Relaxed structures: TaC

In TaC, a fraction x of the Ta atoms was replaced by Nb. Every composition used one cell of 6 atoms with 3 of these sites, and the atoms and the lattice relaxed.

TaC (Immm), relaxed in PBEsol (VASP):
{"group": "Immm", "cell": {"a": 3.14, "b": 3.142, "c": 4.446}, "sites": [["C", "2c", 0, 0, 0.5], ["Ta", "2a", 0, 0, 0]]}

Ta2NbC3 (Immm), relaxed in PBEsol (VASP):
{"group": "Immm", "cell": {"a": 3.141, "b": 4.447, "c": 9.432}, "sites": [["C", "2d", 0, 0.5, 0], ["C", "4j", 0, 0.5, 0.3313], ["Nb", "2a", 0, 0, 0], ["Ta", "4i", 0, 0, 0.3347]]}

NbC (I4/mmm), relaxed in PBEsol (VASP):
{"group": "I4/mmm", "cell": {"a": 3.144, "c": 4.45}, "sites": [["C", "2b", 0, 0, 0.5], ["Nb", "2a", 0, 0, 0]]}
